Relaxed structures: CaIr2Ge2

One point defect at a time was put into CaIr2Ge2: Ca vacancy; Ge vacancy; Ar interstitial. The perfect cell has 25 atoms. Its lattice was held, and the atoms relaxed.

A neutral Ca vacancy in CaIr2Ge2 (I4/mmm), 25-atom cell, relaxed in r2SCAN:
{"group": "I4/m", "cell": {"a": 9.3, "c": 10.359}, "sites": [["Ca", "8h", 0.1006, 0.6971, 0.5], ["Ge", "4e", 0, 0, 0.3762], ["Ge", "16i", 0.0969, 0.7058, 0.126], ["Ir", "4d", 0, 0.5, 0.25], ["Ir", "16i", 0.1008, 0.2012, 0.2555]]}

A neutral Ca vacancy in CaIr2Ge2 (I4/mmm), 25-atom cell, relaxed in PBEsol:
{"group": "I4/m", "cell": {"a": 9.249, "c": 10.321}, "sites": [["Ca", "8h", 0.1, 0.6972, 0.5], ["Ge", "4e", 0, 0, 0.3774], ["Ge", "16i", 0.0965, 0.7062, 0.1247], ["Ir", "4d", 0, 0.5, 0.25], ["Ir", "16i", 0.101, 0.2013, 0.2559]]}

A neutral Ge vacancy in CaIr2Ge2 (I4/mmm), 25-atom cell, relaxed in r2SCAN:
{"group": "I4", "cell": {"a": 9.3, "c": 10.359}, "sites": [["Ca", "2a", 0, 0, 0.599], ["Ca", "8c", 0.1004, 0.7047, 0.0998], ["Ge", "2a", 0, 0, 0.2263], ["Ge", "8c", 0.1005, 0.6993, 0.7273], ["Ge", "8c", 0.1095, 0.6957, 0.4714], ["Ir", "4b", 0, 0.5, 0.349], ["Ir", "8c", 0.0954, 0.1894, 0.8474], ["Ir", "8c", 0.0957, 0.2019, 0.3542]]}

A neutral Ge vacancy in CaIr2Ge2 (I4/mmm), 25-atom cell, relaxed in PBEsol:
{"group": "I4", "cell": {"a": 9.249, "c": 10.321}, "sites": [["Ca", "2a", 0, 0, 0.5991], ["Ca", "8c", 0.1009, 0.7034, 0.1001], ["Ge", "2a", 0, 0, 0.2209], ["Ge", "8c", 0.1007, 0.6996, 0.7262], ["Ge", "8c", 0.1096, 0.6961, 0.4726], ["Ir", "4b", 0, 0.5, 0.3493], ["Ir", "8c", 0.0945, 0.188, 0.8493], ["Ir", "8c", 0.0952, 0.2011, 0.3531]]}

A neutral Ar interstitial in CaIr2Ge2 (I4/mmm), 25-atom cell, relaxed in r2SCAN:
{"group": "C2/m", "cell": {"a": 13.152, "b": 10.359, "c": 9.3, "beta": 135.0}, "sites": [["Ar", "2c", 0, 0, 0.5], ["Ca", "2b", 0, 0.5, 0], ["Ca", "4i", 0.1233, 0, 0.8616], ["Ca", "4i", 0.1989, 0.5, 0.5986], ["Ge", "4g", 0, 0.122, 0], ["Ge", "8j", 0.0997, 0.3765, 0.8032], ["Ge", "8j", 0.2223, 0.1311, 0.6152], ["Ir", "4h", 0, 0.2672, 0.5], ["Ir", "8j", 0.0923, 0.2397, 0.2978], ["Ir", "8j", 0.2005, 0.2481, 0.1014]]}

A neutral Ar interstitial in CaIr2Ge2 (I4/mmm), 25-atom cell, relaxed in PBEsol:
{"group": "C2/m", "cell": {"a": 13.08, "b": 10.321, "c": 9.249, "beta": 135.0}, "sites": [["Ar", "2c", 0, 0, 0.5], ["Ca", "2b", 0, 0.5, 0], ["Ca", "4i", 0.1233, 0, 0.8615], ["Ca", "4i", 0.199, 0.5, 0.5993], ["Ge", "4g", 0, 0.1212, 0], ["Ge", "8j", 0.0991, 0.3775, 0.8026], ["Ge", "8j", 0.2223, 0.1289, 0.6156], ["Ir", "4h", 0, 0.2648, 0.5], ["Ir", "8j", 0.0928, 0.2395, 0.2983], ["Ir", "8j", 0.2007, 0.2481, 0.1014]]}
